Relaxed structures: AgCu5Sn2

Biaxial strain was applied to AgCu5Sn2 in the (001) plane. Positive strain is tensile. Indices refer to the conventional cell of the ordered crystal (Pmm2). The atoms and the rest of the lattice relaxed, so that the only stress is the imposed one.

AgCu5Sn2 (Pmm2), -1.6% biaxial strain in the (001) plane, relaxed in r2SCAN (our DFT code) (doubtful: the k-mesh, or the interpolation on it, may be too coarse):
{"group": "Pmm2", "cell": {"a": 4.26, "b": 5.697, "c": 4.871}, "sites": [["Ag", "1b", 0, 0.5, 0.7027], ["Cu", "1c", 0.5, 0, 0.3147], ["Cu", "2g", 0, 0.2283, 0.1605], ["Cu", "2h", 0.5, 0.2284, 0.8513], ["Sn", "1a", 0, 0, 0.6546], ["Sn", "1d", 0.5, 0.5, 0.3044]]}

AgCu5Sn2 (Pmm2), -1.6% biaxial strain in the (001) plane, relaxed in PBEsol (VASP) (doubtful: the k-mesh, or the interpolation on it, may be too coarse):
{"group": "Pmm2", "cell": {"a": 4.262, "b": 5.606, "c": 4.861}, "sites": [["Ag", "1b", 0, 0.5, 0.701], ["Cu", "1c", 0.5, 0, 0.3118], ["Cu", "2g", 0, 0.2316, 0.1599], ["Cu", "2h", 0.5, 0.2326, 0.8503], ["Sn", "1a", 0, 0, 0.6538], ["Sn", "1d", 0.5, 0.5, 0.3129]]}

AgCu5Sn2 (Pmm2), -0.8% biaxial strain in the (001) plane, relaxed in r2SCAN (our DFT code) (doubtful: the k-mesh, or the interpolation on it, may be too coarse):
{"group": "Pmm2", "cell": {"a": 4.295, "b": 5.744, "c": 4.808}, "sites": [["Ag", "1b", 0, 0.5, 0.7013], ["Cu", "1c", 0.5, 0, 0.3182], ["Cu", "2g", 0, 0.2281, 0.1623], ["Cu", "2h", 0.5, 0.227, 0.8485], ["Sn", "1a", 0, 0, 0.6577], ["Sn", "1d", 0.5, 0.5, 0.3012]]}

AgCu5Sn2 (Pmm2), -0.8% biaxial strain in the (001) plane, relaxed in PBEsol (VASP) (doubtful: the k-mesh, or the interpolation on it, may be too coarse):
{"group": "Pmm2", "cell": {"a": 4.297, "b": 5.652, "c": 4.793}, "sites": [["Ag", "1b", 0, 0.5, 0.6995], ["Cu", "1c", 0.5, 0, 0.3154], ["Cu", "2g", 0, 0.2315, 0.162], ["Cu", "2h", 0.5, 0.2312, 0.8473], ["Sn", "1a", 0, 0, 0.6572], ["Sn", "1d", 0.5, 0.5, 0.3093]]}

AgCu5Sn2 (Pmm2), +0.8% biaxial strain in the (001) plane, relaxed in r2SCAN (our DFT code) (doubtful: the k-mesh, or the interpolation on it, may be too coarse):
{"group": "Pmm2", "cell": {"a": 4.364, "b": 5.836, "c": 4.718}, "sites": [["Ag", "1b", 0, 0.5, 0.6996], ["Cu", "1c", 0.5, 0, 0.322], ["Cu", "2g", 0, 0.2281, 0.1651], ["Cu", "2h", 0.5, 0.2245, 0.8448], ["Sn", "1a", 0, 0, 0.6622], ["Sn", "1d", 0.5, 0.5, 0.2964]]}

AgCu5Sn2 (Pmm2), +0.8% biaxial strain in the (001) plane, relaxed in PBEsol (VASP) (doubtful: the k-mesh, or the interpolation on it, may be too coarse):
{"group": "Pmm2", "cell": {"a": 4.366, "b": 5.743, "c": 4.696}, "sites": [["Ag", "1b", 0, 0.5, 0.6978], ["Cu", "1c", 0.5, 0, 0.3193], ["Cu", "2g", 0, 0.2316, 0.1652], ["Cu", "2h", 0.5, 0.229, 0.8428], ["Sn", "1a", 0, 0, 0.6624], ["Sn", "1d", 0.5, 0.5, 0.3044]]}

AgCu5Sn2 (Pmm2), +1.6% biaxial strain in the (001) plane, relaxed in r2SCAN (our DFT code) (doubtful: the k-mesh, or the interpolation on it, may be too coarse):
{"group": "Pmm2", "cell": {"a": 4.399, "b": 5.882, "c": 4.676}, "sites": [["Ag", "1b", 0, 0.5, 0.6982], ["Cu", "1c", 0.5, 0, 0.3229], ["Cu", "2g", 0, 0.2287, 0.1668], ["Cu", "2h", 0.5, 0.2235, 0.8429], ["Sn", "1a", 0, 0, 0.6651], ["Sn", "1d", 0.5, 0.5, 0.2945]]}

AgCu5Sn2 (Pmm2), +1.6% biaxial strain in the (001) plane, relaxed in PBEsol (VASP) (doubtful: the k-mesh, or the interpolation on it, may be too coarse):
{"group": "Pmm2", "cell": {"a": 4.401, "b": 5.789, "c": 4.654}, "sites": [["Ag", "1b", 0, 0.5, 0.6967], ["Cu", "1c", 0.5, 0, 0.3199], ["Cu", "2g", 0, 0.2323, 0.1668], ["Cu", "2h", 0.5, 0.2283, 0.8409], ["Sn", "1a", 0, 0, 0.6653], ["Sn", "1d", 0.5, 0.5, 0.3028]]}

AgCu5Sn2 (Pmm2), +1.6% biaxial strain in the (001) plane, other dimensions held, relaxed in r2SCAN (our DFT code) (doubtful: the k-mesh, or the interpolation on it, may be too coarse):
{"group": "Pmm2", "cell": {"a": 4.399, "b": 5.882, "c": 4.76}, "sites": [["Ag", "1b", 0, 0.5, 0.7002], ["Cu", "1c", 0.5, 0, 0.3231], ["Cu", "2g", 0, 0.2265, 0.1636], ["Cu", "2h", 0.5, 0.2221, 0.8472], ["Sn", "1a", 0, 0, 0.6608], ["Sn", "1d", 0.5, 0.5, 0.2943]]}

AgCu5Sn2 (Pmm2), +1.6% biaxial strain in the (001) plane, other dimensions held, relaxed in PBEsol (VASP) (doubtful: the k-mesh, or the interpolation on it, may be too coarse):
{"group": "Pmm2", "cell": {"a": 4.401, "b": 5.789, "c": 4.74}, "sites": [["Ag", "1b", 0, 0.5, 0.6988], ["Cu", "1c", 0.5, 0, 0.3195], ["Cu", "2g", 0, 0.2304, 0.1638], ["Cu", "2h", 0.5, 0.2274, 0.8447], ["Sn", "1a", 0, 0, 0.661], ["Sn", "1d", 0.5, 0.5, 0.3037]]}
